Relaxed structures: CdIn2O4

Biaxial strain was applied to CdIn2O4 in the (111) plane. Positive strain is tensile. The atoms and the rest of the lattice relaxed, so that the only stress is the imposed one.

CdIn2O4 (Fd-3m), relaxed in SOGGA11 (VASP):
{"group": "Fd-3m", "origin": 2, "cell": {"a": 9.369}, "sites": [["Cd", "8b", 0.125, 0.125, 0.625], ["In", "16c", 0, 0, 0], ["O", "32e", 0.0131, 0.0131, 0.2369]]}

CdIn2O4 (Fd-3m), relaxed in PBEsol+D3(BJ) (SIESTA):
{"group": "Fd-3m", "origin": 2, "cell": {"a": 9.203}, "sites": [["Cd", "8b", 0.125, 0.125, 0.625], ["In", "16c", 0, 0, 0], ["O", "32e", 0.0124, 0.0124, 0.2376]]}

CdIn2O4 (Fd-3m), -2.4% biaxial strain in the (111) plane, relaxed in HSE06 (our DFT code):
{"group": "R-3m", "cell": {"a": 6.342, "c": 16.248}, "sites": [["Cd", "6c", 0, 0, 0.3714], ["In", "3a", 0, 0, 0], ["In", "9d", 0, 0.5, 0.5], ["O", "6c", 0, 0, 0.2366], ["O", "18h", 0.034, 0.517, 0.7541]]}

CdIn2O4 (Fd-3m), -2.4% biaxial strain in the (111) plane, relaxed in PBEsol (our DFT code):
{"group": "R-3m", "cell": {"a": 6.343, "c": 16.269}, "sites": [["Cd", "6c", 0, 0, 0.3711], ["In", "3a", 0, 0, 0], ["In", "9d", 0, 0.5, 0.5], ["O", "6c", 0, 0, 0.2372], ["O", "18h", 0.0327, 0.5163, 0.7539]]}

CdIn2O4 (Fd-3m), -2.4% biaxial strain in the (111) plane, relaxed in r2SCAN (our DFT code):
{"group": "R-3m", "cell": {"a": 6.35, "c": 16.282}, "sites": [["Cd", "6c", 0, 0, 0.3711], ["In", "3a", 0, 0, 0], ["In", "9d", 0, 0.5, 0.5], ["O", "6c", 0, 0, 0.2367], ["O", "18h", 0.0336, 0.5168, 0.754]]}

CdIn2O4 (Fd-3m), -2.4% biaxial strain in the (111) plane, relaxed in SOGGA11 (VASP):
{"group": "R-3m", "cell": {"a": 6.466, "c": 16.552}, "sites": [["Cd", "6c", 0, 0, 0.1288], ["In", "3b", 0, 0, 0.5], ["In", "9e", 0, 0.5, 0], ["O", "6c", 0, 0, 0.2633], ["O", "18h", 0.0335, 0.5167, 0.2541]]}

CdIn2O4 (Fd-3m), -2.4% biaxial strain in the (111) plane, relaxed in r2SCAN+rVV10 (our DFT code):
{"group": "R-3m", "cell": {"a": 6.33, "c": 16.242}, "sites": [["Cd", "6c", 0, 0, 0.3709], ["In", "3a", 0, 0, 0], ["In", "9d", 0, 0.5, 0.5], ["O", "6c", 0, 0, 0.2369], ["O", "18h", 0.0332, 0.5166, 0.754]]}

CdIn2O4 (Fd-3m), -1.2% biaxial strain in the (111) plane, relaxed in HSE06 (our DFT code):
{"group": "R-3m", "cell": {"a": 6.42, "c": 16.082}, "sites": [["Cd", "6c", 0, 0, 0.3733], ["In", "3a", 0, 0, 0], ["In", "9d", 0, 0.5, 0.5], ["O", "6c", 0, 0, 0.2367], ["O", "18h", 0.0347, 0.5174, 0.7542]]}

CdIn2O4 (Fd-3m), -1.2% biaxial strain in the (111) plane, relaxed in PBEsol (our DFT code):
{"group": "R-3m", "cell": {"a": 6.421, "c": 16.094}, "sites": [["Cd", "6c", 0, 0, 0.3731], ["In", "3a", 0, 0, 0], ["In", "9d", 0, 0.5, 0.5], ["O", "6c", 0, 0, 0.2372], ["O", "18h", 0.0334, 0.5167, 0.7541]]}

CdIn2O4 (Fd-3m), -1.2% biaxial strain in the (111) plane, relaxed in r2SCAN (our DFT code):
{"group": "R-3m", "cell": {"a": 6.428, "c": 16.109}, "sites": [["Cd", "6c", 0, 0, 0.1269], ["In", "3b", 0, 0, 0.5], ["In", "9e", 0, 0.5, 0], ["O", "6c", 0, 0, 0.2632], ["O", "18h", 0.0343, 0.5172, 0.2542]]}

CdIn2O4 (Fd-3m), -1.2% biaxial strain in the (111) plane, relaxed in SOGGA11 (VASP):
{"group": "R-3m", "cell": {"a": 6.545, "c": 16.388}, "sites": [["Cd", "6c", 0, 0, 0.3732], ["In", "3a", 0, 0, 0], ["In", "9d", 0, 0.5, 0.5], ["O", "6c", 0, 0, 0.2368], ["O", "18h", 0.0342, 0.5171, 0.7542]]}

CdIn2O4 (Fd-3m), -1.2% biaxial strain in the (111) plane, relaxed in r2SCAN+rVV10 (our DFT code):
{"group": "R-3m", "cell": {"a": 6.408, "c": 16.064}, "sites": [["Cd", "6c", 0, 0, 0.127], ["In", "3b", 0, 0, 0.5], ["In", "9e", 0, 0.5, 0], ["O", "6c", 0, 0, 0.2631], ["O", "18h", 0.034, 0.517, 0.2542]]}

CdIn2O4 (Fd-3m), +1.2% biaxial strain in the (111) plane, relaxed in HSE06 (our DFT code):
{"group": "R-3m", "cell": {"a": 6.576, "c": 15.755}, "sites": [["Cd", "6c", 0, 0, 0.3766], ["In", "3a", 0, 0, 0], ["In", "9d", 0, 0.5, 0.5], ["O", "6c", 0, 0, 0.2368], ["O", "18h", 0.036, 0.518, 0.7546]]}

CdIn2O4 (Fd-3m), +1.2% biaxial strain in the (111) plane, relaxed in PBEsol (our DFT code):
{"group": "R-3m", "cell": {"a": 6.577, "c": 15.746}, "sites": [["Cd", "6c", 0, 0, 0.3768], ["In", "3a", 0, 0, 0], ["In", "9d", 0, 0.5, 0.5], ["O", "6c", 0, 0, 0.2373], ["O", "18h", 0.0345, 0.5173, 0.7544]]}

CdIn2O4 (Fd-3m), +1.2% biaxial strain in the (111) plane, relaxed in r2SCAN (our DFT code):
{"group": "R-3m", "cell": {"a": 6.584, "c": 15.765}, "sites": [["Cd", "6c", 0, 0, 0.3768], ["In", "3a", 0, 0, 0], ["In", "9d", 0, 0.5, 0.5], ["O", "6c", 0, 0, 0.237], ["O", "18h", 0.0356, 0.5178, 0.7546]]}

CdIn2O4 (Fd-3m), +1.2% biaxial strain in the (111) plane, relaxed in SOGGA11 (VASP):
{"group": "R-3m", "cell": {"a": 6.704, "c": 16.074}, "sites": [["Cd", "6c", 0, 0, 0.3765], ["In", "3a", 0, 0, 0], ["In", "9d", 0, 0.5, 0.5], ["O", "6c", 0, 0, 0.2369], ["O", "18h", 0.0355, 0.5177, 0.7545]]}

CdIn2O4 (Fd-3m), +1.2% biaxial strain in the (111) plane, relaxed in r2SCAN+rVV10 (our DFT code):
{"group": "R-3m", "cell": {"a": 6.563, "c": 15.71}, "sites": [["Cd", "6c", 0, 0, 0.3769], ["In", "3a", 0, 0, 0], ["In", "9d", 0, 0.5, 0.5], ["O", "6c", 0, 0, 0.2371], ["O", "18h", 0.0352, 0.5176, 0.7545]]}

CdIn2O4 (Fd-3m), +2.4% biaxial strain in the (111) plane, relaxed in HSE06 (our DFT code):
{"group": "R-3m", "cell": {"a": 6.654, "c": 15.596}, "sites": [["Cd", "6c", 0, 0, 0.3781], ["In", "3a", 0, 0, 0], ["In", "9d", 0, 0.5, 0.5], ["O", "6c", 0, 0, 0.2369], ["O", "18h", 0.0367, 0.5184, 0.7549]]}

CdIn2O4 (Fd-3m), +2.4% biaxial strain in the (111) plane, relaxed in PBEsol (our DFT code):
{"group": "R-3m", "cell": {"a": 6.655, "c": 15.575}, "sites": [["Cd", "6c", 0, 0, 0.3784], ["In", "3a", 0, 0, 0], ["In", "9d", 0, 0.5, 0.5], ["O", "6c", 0, 0, 0.2374], ["O", "18h", 0.0351, 0.5175, 0.7546]]}

CdIn2O4 (Fd-3m), +2.4% biaxial strain in the (111) plane, relaxed in r2SCAN (our DFT code):
{"group": "R-3m", "cell": {"a": 6.662, "c": 15.596}, "sites": [["Cd", "6c", 0, 0, 0.3785], ["In", "3a", 0, 0, 0], ["In", "9d", 0, 0.5, 0.5], ["O", "6c", 0, 0, 0.2371], ["O", "18h", 0.0362, 0.5181, 0.7548]]}

CdIn2O4 (Fd-3m), +2.4% biaxial strain in the (111) plane, relaxed in SOGGA11 (VASP):
{"group": "R-3m", "cell": {"a": 6.784, "c": 15.922}, "sites": [["Cd", "6c", 0, 0, 0.3778], ["In", "3a", 0, 0, 0], ["In", "9d", 0, 0.5, 0.5], ["O", "6c", 0, 0, 0.237], ["O", "18h", 0.0361, 0.5181, 0.7548]]}

CdIn2O4 (Fd-3m), +2.4% biaxial strain in the (111) plane, relaxed in r2SCAN+rVV10 (our DFT code):
{"group": "R-3m", "cell": {"a": 6.641, "c": 15.535}, "sites": [["Cd", "6c", 0, 0, 0.3787], ["In", "3a", 0, 0, 0], ["In", "9d", 0, 0.5, 0.5], ["O", "6c", 0, 0, 0.2372], ["O", "18h", 0.0358, 0.5179, 0.7547]]}

CdIn2O4 (Fd-3m), +2.4% biaxial strain in the (111) plane, relaxed in PBEsol+D3(BJ) (SIESTA):
{"group": "R-3m", "cell": {"a": 6.664, "c": 15.581}, "sites": [["Cd", "6c", 0, 0, 0.3786], ["In", "3a", 0, 0, 0], ["In", "9d", 0, 0.5, 0.5], ["O", "6c", 0, 0, 0.2375], ["O", "18h", 0.034, 0.517, 0.7545]]}

CdIn2O4 (Fd-3m), +2.4% biaxial strain in the (111) plane, other dimensions held, relaxed in HSE06 (our DFT code):
{"group": "R-3m", "cell": {"a": 6.654, "c": 15.918}, "sites": [["Cd", "6c", 0, 0, 0.3765], ["In", "3a", 0, 0, 0], ["In", "9d", 0, 0.5, 0.5], ["O", "6c", 0, 0, 0.2364], ["O", "18h", 0.0375, 0.5187, 0.7548]]}

CdIn2O4 (Fd-3m), +2.4% biaxial strain in the (111) plane, other dimensions held, relaxed in PBEsol (our DFT code):
{"group": "R-3m", "cell": {"a": 6.655, "c": 15.919}, "sites": [["Cd", "6c", 0, 0, 0.3766], ["In", "3a", 0, 0, 0], ["In", "9d", 0, 0.5, 0.5], ["O", "6c", 0, 0, 0.2369], ["O", "18h", 0.036, 0.518, 0.7546]]}

CdIn2O4 (Fd-3m), +2.4% biaxial strain in the (111) plane, other dimensions held, relaxed in r2SCAN (our DFT code):
{"group": "R-3m", "cell": {"a": 6.662, "c": 15.936}, "sites": [["Cd", "6c", 0, 0, 0.3767], ["In", "3a", 0, 0, 0], ["In", "9d", 0, 0.5, 0.5], ["O", "6c", 0, 0, 0.2365], ["O", "18h", 0.037, 0.5185, 0.7548]]}

CdIn2O4 (Fd-3m), +2.4% biaxial strain in the (111) plane, other dimensions held, relaxed in SOGGA11 (VASP):
{"group": "R-3m", "cell": {"a": 6.784, "c": 16.227}, "sites": [["Cd", "6c", 0, 0, 0.3764], ["In", "3a", 0, 0, 0], ["In", "9d", 0, 0.5, 0.5], ["O", "6c", 0, 0, 0.2366], ["O", "18h", 0.0368, 0.5184, 0.7547]]}

CdIn2O4 (Fd-3m), +2.4% biaxial strain in the (111) plane, other dimensions held, relaxed in r2SCAN+rVV10 (our DFT code):
{"group": "R-3m", "cell": {"a": 6.641, "c": 15.886}, "sites": [["Cd", "6c", 0, 0, 0.3767], ["In", "3a", 0, 0, 0], ["In", "9d", 0, 0.5, 0.5], ["O", "6c", 0, 0, 0.2367], ["O", "18h", 0.0366, 0.5183, 0.7547]]}
